Computed properties of MgMnCuPt (F-43m)

MgMnCuPt was derived from MgMnRhPt (F-43m) by replacing Rh by Cu.

We optimised the atoms and lattice with plane-wave r2SCAN in our DFT code, keeping the symmetry. For comparison we relaxed it with the hybrid HSE06 (our DFT code), PBEsol (our DFT code) and the machine-learned potential MACE-MPA-0.

Computing times, on virtual CPUs of a shared AMD EPYC server
Method | k-points | One run
r2SCAN (our DFT code) | 11×11×11 | 38 s on 1 CPU
PBEsol (our DFT code) | 11×11×11 | 30 s on 1 CPU
rMS-RPBEl (VASP) | 11×11×11 | not given
r2SCAN+rVV10 (our DFT code) | 11×11×11 | 78 s on 1 CPU
HSE06 (our DFT code) | 9×9×9 | 36 s on 8 CPUs
MACE-MPA-0 | n/a | under 1 s on 1 CPU
PBEsol+DMFT (w2dynamics) | 16×16×16 | not given
One run is the wall time to compute the 4-atom cell from scratch, at fixed geometry with those k-points, plus any analysis of its bands, orbitals and charges, which differs between methods. DMFT's k-points and times are for primitive cells, which can have fewer atoms, and one run covers its bands and all the iterations of its loop.

r2SCAN tends to overstate a metal's moments. The formation energy's elemental references include antiferromagnetic fcc Mn. The Fermi velocity is from interpolated bands, which at times puts it 10 to 20% too low. HSE06 tends to make a metal's bands too wide and its moments too large, so a GGA is often nearer to measurement. The density of states is a broadened average over interpolated bands, and can be 20% or more from the value at the Fermi level itself. Bulk MgMnCuPt was computed with parallel spins. At its relaxed geometry under PBEsol, the lower of two antiparallel starts ends about 15 meV per magnetic atom lower, so the moment, gap and stability given are not the ground state's.

Property | r2SCAN | HSE06 | PBEsol | MACE-MPA-0
Formation energy (eV/atom) | −0.456 | −0.524 | −0.234 | −0.342
Spin moment per atom (μB) | 1.08 | 1.15 | 0.99 | n/a
Volume per atom (Å³) | 14.74 | 15.30 | 14.24 | 14.86
Bulk modulus (GPa) | 119 | 107 | 130 | n/a
Density of states at E_F (states/eV per atom) | 0.41 | 0.31 | 0.49 | n/a
Shear modulus (GPa) | 36 | n/a | n/a | n/a
Highest phonon at Γ (cm⁻¹) | n/a | 279 | 305 | 288
Mean Fermi velocity (10⁵ m/s) | 8.0 | n/a | 6.3 | n/a

It has no band gap in r2SCAN. It has none in HSE06 either. Dynamical mean-field theory (PBEsol+DMFT in w2dynamics; U = 6 eV and J = 0.76 eV on Mn d) describes the paramagnet at 600 K. Such results depend on U and J. The paramagnet is a metal whose carriers scatter strongly off the large moments of Mn, so no mass enhancement is given. It has unscreened d moments of up to 3.7 μB.

At 0 K, PBEsol finds no imaginary vibration at the zone centre, though MACE-MPA-0 finds almost no stiffness against one strain.

The crystal is cubic (F-43m). Its primitive cell in POSCAR format:
MgMnCuPt
1.0
0 3.0892 3.0892
3.0892 0 3.0892
3.0892 3.0892 0
Mg Mn Cu Pt
1 1 1 1
Direct
0 0 0
0.5 0.5 0.5
0.75 0.75 0.75
0.25 0.25 0.25